Crystal record: AuCuIn2 (P-6m2)

This crystal was derived from PdCuIn2 (P-6m2; itself made from Cu by substitution) by replacing Pd by Au.

Method
We optimised the atoms and lattice with plane-wave r2SCAN in our DFT code, keeping the symmetry. For comparison we relaxed it with the hybrid HSE06 (our DFT code) and PBEsol (our DFT code).

Computing times, on virtual CPUs of a shared AMD EPYC server
Method | k-points | One run
r2SCAN (our DFT code) | 14×14×5 | 45 s on 1 CPU
r2SCAN (VASP) | 14×14×5 | not given
PBEsol (our DFT code) | 14×14×5 | 27 s on 1 CPU
r2SCAN (our DFT code, second run) | 14×14×5 | 80 s on 1 CPU
HISS (our DFT code) | 11×11×4 | 47 s on 4 CPUs
HSE06 (our DFT code) | 11×11×4 | 44 s on 4 CPUs
RPA@r2SCAN (VASP) | n/a | not given
One run is the wall time to compute the 4-atom cell from scratch, at fixed geometry with those k-points, plus any analysis of its bands, orbitals and charges, which differs between methods. The RPA's time for a cell covers about twenty starts of its program, on the primitive cell and several k-meshes, which count as one run.

A machine-learned potential finds that this structure, once disturbed, distorts and gains at least 45 meV per atom. The Fermi velocity is from interpolated bands, which at times puts it 10 to 20% too low. HSE06 tends to make a metal's bands too wide and its moments too large, so a GGA is often nearer to measurement. The density of states is a broadened average over interpolated bands, and can be 20% or more from the value at the Fermi level itself.

Structure
The crystal is hexagonal (P-6m2). Its primitive cell in extended XYZ format, in Å:
4
Lattice="3.3168 0 0 -1.6584 2.8724 0 0 0 8.2241" pbc="T T T"
Cu 0 1.915 4.112
Au 0 0 0
In 1.658 0.957 6.057
In 1.658 0.957 2.167

Properties
Formation energy (eV/atom): r2SCAN gives 0.024, HSE06 gives 0.005, PBEsol gives 0.045
Volume per atom (Å³): r2SCAN gives 19.59, HSE06 gives 19.67, PBEsol gives 18.93
Density of states at E_F (states/eV per atom): r2SCAN gives 0.38, HSE06 gives 0.28, PBEsol gives 0.37
Highest phonon at Γ (cm⁻¹): PBEsol gives 183
Mean Fermi velocity (10⁵ m/s): r2SCAN gives 9.6, HSE06 gives 11.6, PBEsol gives 9.3

It has no band gap in r2SCAN. It has none in HISS or HSE06 either. With 19×19×6 k-points in place of 14×14×5, r2SCAN gives a mean Fermi velocity of 11.0 × 10⁵ m/s. BEEF-vdW in the program VASP disagrees on the volume per atom, giving 21.28 Å³.

Stability
At 0 K, PBEsol finds no imaginary vibration at the zone centre, though the machine-learned potential PET-OMat-S finds almost no stiffness against one strain. In r2SCAN it is unstable against its elements. The RPA's numerical error is about 5 meV per atom in a crystal with a clear gap and 15 in one without, or at times three times that, so it doesn't resolve smaller differences. In RPA@r2SCAN (VASP), at the r2SCAN geometry, this crystal's formation energy from the elements is 0.024 eV/atom.